Relaxed structures: Ta5Pd

Films of Ta5Pd with (100) faces were cut to different thicknesses. Each has the bulk's composition, and bare surfaces. Indices refer to the conventional cell of the ordered crystal (Cmmm). On the cubic axes of the simpler crystal in which Pd and Ta aren't told apart, (100) is of the type {110}. The in-plane lattice was held at the bulk's, and all atoms relaxed.

The (100) surface of Ta5Pd (Cmmm), 4.6 Å film, relaxed in r2SCAN (VASP):
12
Lattice="13.5187 0 0 0 3.312 0 0 0 15.3069" pbc="T T F"
Ta 4.495 1.656 6.498
Ta 9.024 1.656 6.498
Ta 2.29 0 6.624
Ta 11.228 0 6.624
Pd 0 1.656 6.588
Ta 6.759 0 6.66
Ta 0 0 8.647
Ta 4.469 0 8.683
Ta 9.05 0 8.683
Pd 6.759 1.656 8.719
Ta 2.265 1.656 8.808
Ta 11.254 1.656 8.808

The (100) surface of Ta5Pd (Cmmm), 4.6 Å film, relaxed in PBEsol (VASP):
12
Lattice="13.4442 0 0 0 3.303 0 0 0 15.3069" pbc="T T F"
Ta 4.475 1.651 6.507
Ta 8.969 1.651 6.507
Ta 2.272 0 6.64
Ta 11.173 0 6.64
Pd 0 1.651 6.594
Ta 6.722 0 6.656
Ta 0 0 8.651
Ta 4.451 0 8.667
Ta 8.994 0 8.667
Pd 6.722 1.651 8.713
Ta 2.247 1.651 8.8
Ta 11.197 1.651 8.8

The (100) surface of Ta5Pd (Cmmm), 6.9 Å film, relaxed in r2SCAN (VASP):
18
Lattice="13.5187 0 0 0 3.312 0 0 0 17.6138" pbc="T T F"
Ta 2.316 0 6.54
Ta 6.759 0 6.529
Ta 11.203 0 6.54
Ta 4.526 1.656 6.459
Ta 8.993 1.656 6.459
Pd 0 1.656 6.719
Ta 0 0 8.807
Ta 4.548 0 8.807
Ta 8.97 0 8.807
Ta 2.323 1.656 8.807
Pd 6.759 1.656 8.807
Ta 11.195 1.656 8.807
Pd 0 1.656 10.895
Ta 2.316 0 11.074
Ta 6.759 0 11.085
Ta 11.203 0 11.074
Ta 4.526 1.656 11.155
Ta 8.993 1.656 11.155

The (100) surface of Ta5Pd (Cmmm), 6.9 Å film, relaxed in PBEsol (VASP):
18
Lattice="13.4442 0 0 0 3.303 0 0 0 17.6138" pbc="T T F"
Ta 4.502 1.651 6.485
Ta 8.942 1.651 6.485
Ta 2.298 0 6.56
Ta 6.722 0 6.557
Ta 11.147 0 6.56
Pd 0 1.651 6.727
Ta 0 0 8.807
Ta 4.519 0 8.807
Ta 8.925 0 8.807
Ta 2.302 1.651 8.807
Pd 6.722 1.651 8.807
Ta 11.142 1.651 8.807
Pd 0 1.651 10.887
Ta 2.298 0 11.053
Ta 6.722 0 11.057
Ta 11.147 0 11.053
Ta 4.502 1.651 11.129
Ta 8.942 1.651 11.129

The (100) surface of Ta5Pd (Cmmm), 9.2 Å film, relaxed in r2SCAN (VASP):
24
Lattice="13.5187 0 0 0 3.312 0 0 0 19.9207" pbc="T T F"
Ta 4.537 1.656 6.494
Ta 8.981 1.656 6.494
Ta 2.313 0 6.566
Ta 6.759 0 6.566
Ta 11.205 0 6.566
Pd 0 1.656 6.584
Ta 0 0 8.692
Ta 4.521 0 8.776
Ta 8.997 0 8.776
Ta 2.256 1.656 8.805
Pd 6.759 1.656 8.812
Ta 11.263 1.656 8.805
Ta 2.238 0 11.145
Ta 11.281 0 11.145
Pd 0 1.656 11.109
Ta 4.504 1.656 11.116
Ta 9.015 1.656 11.116
Ta 6.759 0 11.228
Pd 6.759 1.656 13.337
Ta 0 0 13.355
Ta 4.446 0 13.355
Ta 9.073 0 13.355
Ta 2.222 1.656 13.427
Ta 11.297 1.656 13.427

The (100) surface of Ta5Pd (Cmmm), 9.2 Å film, relaxed in PBEsol (VASP):
24
Lattice="13.4442 0 0 0 3.303 0 0 0 19.9207" pbc="T T F"
Ta 4.512 1.651 6.535
Ta 8.932 1.651 6.535
Ta 2.296 0 6.615
Ta 6.722 0 6.62
Ta 11.149 0 6.615
Pd 0 1.651 6.612
Ta 0 0 8.71
Ta 4.497 0 8.787
Ta 8.947 0 8.787
Ta 2.238 1.651 8.819
Pd 6.722 1.651 8.844
Ta 11.207 1.651 8.819
Ta 2.225 0 11.134
Ta 11.219 0 11.134
Pd 0 1.651 11.077
Ta 4.485 1.651 11.101
Ta 8.96 1.651 11.101
Ta 6.722 0 11.211
Ta 0 0 13.301
Ta 4.426 0 13.306
Ta 9.018 0 13.306
Pd 6.722 1.651 13.309
Ta 2.21 1.651 13.386
Ta 11.234 1.651 13.386
